Relaxed structures: Ni4ZnO5

One point defect at a time was put into Ni4ZnO5: O vacancy (next to 4 Ni and 2 Zn); Zn-on-Ni antisite (site 1 of 2). The perfect cell has 30 atoms. Its lattice was held, and the atoms relaxed.

Ni4ZnO5 (C2/m), spin-polarized, not the ground state, relaxed in r2SCAN:
{"group": "C2/m", "cell": {"a": 9.85, "b": 2.972, "c": 7.275, "beta": 119.49}, "sites": [["Ni", "4i", 0.1005, 0.5, 0.4015], ["Ni", "4i", 0.1994, 0, 0.7994], ["O", "2c", 0, 0, 0.5], ["O", "4i", 0.1019, 0.5, 0.8984], ["O", "4i", 0.2011, 0, 0.3028], ["Zn", "2a", 0, 0, 0]]}

A neutral O vacancy (next to 4 Ni and 2 Zn) in Ni4ZnO5 (C2/m), 30-atom cell, spin-polarized, not the ground state, relaxed in r2SCAN:
29
Lattice="-4.9248 -4.458 -0.0007 -4.9248 4.458 -0.0007 3.5825 0 -6.3313" pbc="T T T"
Zn -1.326 -1.518 -6.309
Zn -1.326 1.518 -6.309
O -2.71 -2.967 -5.69
O -2.71 2.967 -5.69
Ni -3.898 -1.372 -5.116
Ni -3.898 1.372 -5.116
Ni 0.885 0 -5.049
O -0.535 -1.428 -4.412
O -5.342 0 -4.429
O -0.535 1.428 -4.412
Ni -1.767 -2.976 -3.791
Ni -1.86 0 -3.823
Ni -1.767 2.976 -3.791
O -3.163 -1.495 -3.169
O -8.046 0 -3.172
O -3.163 1.495 -3.169
Ni -4.48 -2.98 -2.572
Ni -4.48 2.98 -2.572
Ni -4.485 0 -2.544
O -5.824 -1.479 -1.87
O -0.911 0 -1.911
O -5.824 1.479 -1.87
Ni -2.248 -1.48 -1.278
Ni -2.248 1.48 -1.278
Ni -7.16 0 -1.219
O -3.532 -2.986 -0.645
O -3.613 0 -0.62
O -3.532 2.986 -0.645
Zn -9.843 0 -0.003

A neutral O vacancy (next to 4 Ni and 2 Zn) in Ni4ZnO5 (C2/m), 30-atom cell, spin-polarized, not the ground state, relaxed in PBEsol (doubtful):
29
Lattice="-4.8735 -4.4078 -0.022 -4.8735 4.4078 -0.022 3.5178 0 -6.2935" pbc="T T T"
Zn -1.414 -1.428 -6.257
Zn -1.414 1.428 -6.257
O -2.733 -2.927 -5.651
O -2.733 2.927 -5.651
Ni -3.867 -1.335 -5.096
Ni -3.867 1.335 -5.096
Ni 0.846 0 -5.037
O -5.241 0 -4.468
O -0.605 -1.401 -4.378
O -0.605 1.401 -4.378
Ni -1.749 -2.986 -3.779
Ni -1.921 0 -3.828
Ni -1.749 2.986 -3.779
O 1.696 0 -3.275
O -3.163 -1.461 -3.193
O -3.163 1.461 -3.193
Ni -4.401 -2.959 -2.565
Ni -4.401 2.959 -2.565
Ni -4.445 0 -2.548
O -5.774 -1.475 -1.947
O -0.896 0 -1.876
O -5.774 1.475 -1.947
Ni -2.231 -1.46 -1.309
Ni -2.231 1.46 -1.309
Ni -6.946 0 -1.1
O -3.445 -2.957 -0.65
O -3.556 0 -0.674
O -3.445 2.957 -0.65
Zn 0.008 0 -0.031

A neutral Zn-on-Ni antisite (site 1 of 2) in Ni4ZnO5 (C2/m), 30-atom cell, spin-polarized, not the ground state, relaxed in r2SCAN:
30
Lattice="-4.9248 -4.458 -0.0007 -4.9248 4.458 -0.0007 3.5825 0 -6.3313" pbc="T T T"
Zn -1.35 -1.486 -6.329
Zn -6.261 0.001 -6.328
Zn -1.336 1.485 -6.327
O -2.714 -2.974 -5.69
O -2.714 0.002 -5.69
O -2.695 2.972 -5.672
Ni -4.026 -1.486 -5.061
Ni 0.901 0.001 -5.058
Ni -4.024 1.485 -5.059
O -0.445 -1.486 -4.416
O -5.37 0.002 -4.412
O -0.445 1.484 -4.411
Ni -1.791 -2.974 -3.795
Ni -1.791 0.002 -3.795
Ni -1.789 2.972 -3.79
O -3.133 -4.457 -3.166
O -3.139 -1.486 -3.192
O -3.133 1.485 -3.166
Ni -4.481 -2.975 -2.543
Ni -4.481 0.003 -2.543
Ni -4.472 2.972 -2.544
O -5.82 -1.486 -1.912
O -0.888 0.01 -1.924
O -5.813 1.476 -1.924
Zn -2.242 -1.486 -1.281
Ni -7.167 -0.003 -1.271
Ni -2.242 1.489 -1.27
O -3.557 2.972 -0.651
O -3.57 -2.985 -0.635
O -3.57 0.013 -0.635

A neutral Zn-on-Ni antisite (site 1 of 2) in Ni4ZnO5 (C2/m), 30-atom cell, spin-polarized, not the ground state, relaxed in PBEsol:
30
Lattice="-4.8735 -4.4078 -0.022 -4.8735 4.4078 -0.022 3.5178 0 -6.2935" pbc="T T T"
Zn -1.369 -1.469 -6.309
Zn -6.221 0.001 -6.331
Zn -1.348 1.468 -6.309
O -2.726 -2.939 -5.678
O -2.726 0 -5.678
O -2.691 2.939 -5.652
Ni -4.014 -1.469 -5.059
Ni 0.864 0.002 -5.024
Ni -4.009 1.467 -5.046
O -0.456 -1.469 -4.39
O -5.332 0.006 -4.401
O -0.459 1.463 -4.379
Ni -1.795 -2.944 -3.784
Ni -1.795 0.006 -3.784
Ni -1.79 2.939 -3.774
O -3.125 -1.469 -3.221
O -7.986 0 -3.188
O -3.112 1.469 -3.166
Ni -4.44 -2.945 -2.561
Ni -4.44 0.006 -2.561
Ni -4.421 2.939 -2.572
O -5.756 1.459 -1.956
O -5.767 -1.469 -1.941
O -0.882 0.01 -1.934
Zn -2.225 -1.469 -1.287
Ni -7.09 -0.005 -1.308
Ni -2.217 1.474 -1.286
O -3.511 2.939 -0.67
O -3.534 -2.952 -0.649
O -3.534 0.014 -0.649
